Relaxed structures: Y2CdGe2

In Y2CdGe2, one Cd atom in 6 was replaced by Zn or Hg. All runs used one cell of 30 atoms, in which the atoms and the lattice relaxed.

Y2CdGe2 (P4/mbm), relaxed in r2SCAN:
{"group": "P4/mbm", "cell": {"a": 7.307, "c": 4.189}, "sites": [["Cd", "2b", 0, 0, 0.5], ["Ge", "4h", 0.1208, 0.3792, 0.5], ["Y", "4g", 0.179, 0.679, 0]]}

Y2CdGe2 (P4/mbm), relaxed in r2SCAN+SOC:
{"group": "P4/mbm", "cell": {"a": 7.305, "c": 4.189}, "sites": [["Cd", "2b", 0, 0, 0.5], ["Ge", "4h", 0.1208, 0.3792, 0.5], ["Y", "4g", 0.179, 0.679, 0]]}

Y2CdGe2 (P4/mbm), relaxed in HSE06:
{"group": "P4/mbm", "cell": {"a": 7.303, "c": 4.192}, "sites": [["Cd", "2b", 0, 0, 0.5], ["Ge", "4h", 0.1212, 0.3788, 0.5], ["Y", "4g", 0.1784, 0.6784, 0]]}

Y2CdGe2 (P4/mbm), relaxed in HSEsol:
{"group": "P4/mbm", "cell": {"a": 7.219, "c": 4.16}, "sites": [["Cd", "2b", 0, 0, 0.5], ["Ge", "4h", 0.1215, 0.3785, 0.5], ["Y", "4g", 0.1782, 0.6782, 0]]}

Zn substituting for Cd in Y2CdGe2 (P4/mbm), 1 in 6, relaxed in r2SCAN:
{"group": "P4/m", "cell": {"a": 7.27, "c": 12.592}, "sites": [["Cd", "1c", 0.5, 0.5, 0], ["Cd", "2g", 0, 0, 0.335], ["Cd", "2h", 0.5, 0.5, 0.3319], ["Ge", "4j", 0.116, 0.3719, 0], ["Ge", "8l", 0.1213, 0.379, 0.3329], ["Y", "4k", 0.1793, 0.6781, 0.5], ["Y", "8l", 0.1775, 0.6807, 0.1655], ["Zn", "1a", 0, 0, 0]]}

Zn substituting for Cd in Y2CdGe2 (P4/mbm), 1 in 6, relaxed in PBEsol:
{"group": "P4/m", "cell": {"a": 7.176, "c": 12.494}, "sites": [["Cd", "1c", 0.5, 0.5, 0], ["Cd", "2g", 0, 0, 0.3348], ["Cd", "2h", 0.5, 0.5, 0.3319], ["Ge", "4j", 0.1174, 0.3702, 0], ["Ge", "8l", 0.1228, 0.3775, 0.3329], ["Y", "4k", 0.1782, 0.6771, 0.5], ["Y", "8l", 0.1766, 0.6793, 0.1657], ["Zn", "1a", 0, 0, 0]]}

Zn substituting for Cd in Y2CdGe2 (P4/mbm), 1 in 6, relaxed in r2SCAN+SOC:
{"group": "P4/m", "cell": {"a": 7.268, "c": 12.591}, "sites": [["Cd", "1c", 0.5, 0.5, 0], ["Cd", "2g", 0, 0, 0.3349], ["Cd", "2h", 0.5, 0.5, 0.332], ["Ge", "4j", 0.116, 0.3719, 0], ["Ge", "8l", 0.1213, 0.379, 0.3329], ["Y", "4k", 0.1793, 0.6781, 0.5], ["Y", "8l", 0.1775, 0.6806, 0.1656], ["Zn", "1a", 0, 0, 0]]}

Zn substituting for Cd in Y2CdGe2 (P4/mbm), 1 in 6, relaxed in HSE06:
{"group": "P4/m", "cell": {"a": 7.267, "c": 12.604}, "sites": [["Cd", "1c", 0.5, 0.5, 0], ["Cd", "2g", 0, 0, 0.3346], ["Cd", "2h", 0.5, 0.5, 0.332], ["Ge", "4j", 0.1165, 0.372, 0], ["Ge", "8l", 0.1216, 0.3787, 0.3329], ["Y", "4k", 0.1787, 0.6776, 0.5], ["Y", "8l", 0.1771, 0.68, 0.1657], ["Zn", "1a", 0, 0, 0]]}

Zn substituting for Cd in Y2CdGe2 (P4/mbm), 1 in 6, relaxed in HSEsol:
{"group": "P4/m", "cell": {"a": 7.184, "c": 12.508}, "sites": [["Cd", "1c", 0.5, 0.5, 0], ["Cd", "2g", 0, 0, 0.3346], ["Cd", "2h", 0.5, 0.5, 0.3322], ["Ge", "4j", 0.1169, 0.3717, 0], ["Ge", "8l", 0.1219, 0.3784, 0.3329], ["Y", "4k", 0.1784, 0.6774, 0.5], ["Y", "8l", 0.177, 0.6797, 0.1658], ["Zn", "1a", 0, 0, 0]]}

Hg substituting for Cd in Y2CdGe2 (P4/mbm), 1 in 6, relaxed in r2SCAN:
{"group": "P4/m", "cell": {"a": 7.312, "c": 12.551}, "sites": [["Cd", "1c", 0.5, 0.5, 0], ["Cd", "2g", 0, 0, 0.3384], ["Cd", "2h", 0.5, 0.5, 0.3316], ["Ge", "4j", 0.1239, 0.3836, 0], ["Ge", "8l", 0.1206, 0.3788, 0.3329], ["Hg", "1a", 0, 0, 0], ["Y", "4k", 0.18, 0.6776, 0.5], ["Y", "8l", 0.1777, 0.6809, 0.1659]]}

Hg substituting for Cd in Y2CdGe2 (P4/mbm), 1 in 6, relaxed in PBEsol:
{"group": "P4/m", "cell": {"a": 7.218, "c": 12.448}, "sites": [["Cd", "1c", 0.5, 0.5, 0], ["Cd", "2g", 0, 0, 0.3373], ["Cd", "2h", 0.5, 0.5, 0.3322], ["Ge", "4j", 0.1247, 0.381, 0], ["Ge", "8l", 0.1222, 0.3775, 0.3331], ["Hg", "1a", 0, 0, 0], ["Y", "4k", 0.1786, 0.6768, 0.5], ["Y", "8l", 0.1768, 0.6795, 0.1661]]}

Hg substituting for Cd in Y2CdGe2 (P4/mbm), 1 in 6, relaxed in r2SCAN+SOC:
{"group": "P4/m", "cell": {"a": 7.309, "c": 12.548}, "sites": [["Cd", "1c", 0.5, 0.5, 0], ["Cd", "2g", 0, 0, 0.3388], ["Cd", "2h", 0.5, 0.5, 0.3315], ["Ge", "4j", 0.1237, 0.3834, 0], ["Ge", "8l", 0.1206, 0.3787, 0.3329], ["Hg", "1a", 0, 0, 0], ["Y", "4k", 0.1801, 0.6774, 0.5], ["Y", "8l", 0.1775, 0.6811, 0.1658]]}

Hg substituting for Cd in Y2CdGe2 (P4/mbm), 1 in 6, relaxed in HSE06:
{"group": "P4/m", "cell": {"a": 7.305, "c": 12.567}, "sites": [["Cd", "1c", 0.5, 0.5, 0], ["Cd", "2g", 0, 0, 0.338], ["Cd", "2h", 0.5, 0.5, 0.332], ["Ge", "4j", 0.1236, 0.3823, 0], ["Ge", "8l", 0.121, 0.3784, 0.333], ["Hg", "1a", 0, 0, 0], ["Y", "4k", 0.1793, 0.6771, 0.5], ["Y", "8l", 0.1772, 0.6801, 0.1659]]}

Hg substituting for Cd in Y2CdGe2 (P4/mbm), 1 in 6, relaxed in HSEsol:
{"group": "P4/m", "cell": {"a": 7.225, "c": 12.457}, "sites": [["Cd", "1c", 0.5, 0.5, 0], ["Cd", "2g", 0, 0, 0.3377], ["Cd", "2h", 0.5, 0.5, 0.3324], ["Ge", "4j", 0.1237, 0.3818, 0], ["Ge", "8l", 0.1213, 0.3782, 0.333], ["Hg", "1a", 0, 0, 0], ["Y", "4k", 0.179, 0.6771, 0.5], ["Y", "8l", 0.1771, 0.6798, 0.166]]}
